Crystal record: NaAg2TlCl6 (R3)

NaAg2TlCl6 was built from NaAg2InCl6 (R3) by replacing In by Tl.

How was it computed?
Our DFT code relaxed the cell in r2SCAN, with our DFT code's soft PAW datasets, plane waves to 500 eV, Gaussian smearing of 0.02 eV. That geometry also served for G0W0@r2SCAN (VASP). A copy was also relaxed with PBEsol (our DFT code).

Computing times, on virtual CPUs of a shared AMD EPYC server
Method | k-points | One run
r2SCAN (our DFT code) | 5×5×5 | 76 s on 1 CPU
r2SCAN (GPAW) | 5×5×5 | not given
PBEsol (our DFT code) | 5×5×5 | 38 s on 1 CPU
r2SCAN+SOC (our DFT code) | 5×5×5 | 87 s on 2 CPUs
HSE06 (our DFT code) | 3×3×3 | 62 s on 1 CPU
RS-DDH (VASP) | 3×3×3 | not given
G0W0@r2SCAN (VASP) | 3×3×3 | not given
evGW0@r2SCAN (VASP) | 2×2×2 | not given
One run is the wall time to compute the 10-atom cell from scratch, at fixed geometry with those k-points, plus any analysis of its bands, orbitals and charges, which differs between methods. One run of RS-DDH (VASP) leaves out the run for its permittivity. Semilocal runs correct the energies, forces and stresses of HSE06 (our DFT code) for a coarse k-mesh, and a single run's time leaves them out.

The G0W0@r2SCAN gap is rough, as its basis and k-mesh aren't fully converged. Spin-orbit coupling is left out of the properties listed below, though the crystal holds Tl.

Where are the atoms?
The crystal is trigonal (R3). Its primitive cell in extended XYZ format, in Å:
10
Lattice="-3.427 -1.9786 -6.1351 0 3.9572 -6.1351 3.427 -1.9786 -6.1351" pbc="T T T"
Na 0 0 -0.003
Cl 1.049 1.771 -7.419
Cl -2.059 0.023 -7.419
Cl 1.009 -1.795 -7.419
Cl 2.218 0.135 -10.437
Cl -1.226 1.853 -10.437
Cl -0.992 -1.988 -10.437
Ag 0 0 -14.719
Ag 0 0 -5.367
Tl 0 0 -9.068

What is known of its stability?
At 0 K, r2SCAN finds no imaginary vibration at the zone centre.

What does the calculation predict?
Property | r2SCAN | G0W0@r2SCAN | PBEsol
Band gap (eV) | 1.10 | 2.50 | 0.53
Formation energy (eV/atom) | −1.029 | n/a | −0.843
Volume per atom (Å³) | 24.96 | n/a | 24.27
Bulk modulus (GPa) | n/a | n/a | 34
Harmonic-mean electron mass (m_e) | 0.581 | n/a | 0.457

In r2SCAN the gap is direct; the valence edge is mainly Ag d and Cl p; the conduction edge is mainly Tl s and Cl p. The self-consistent evGW0@r2SCAN in the program VASP gives a band gap of 2.79 eV.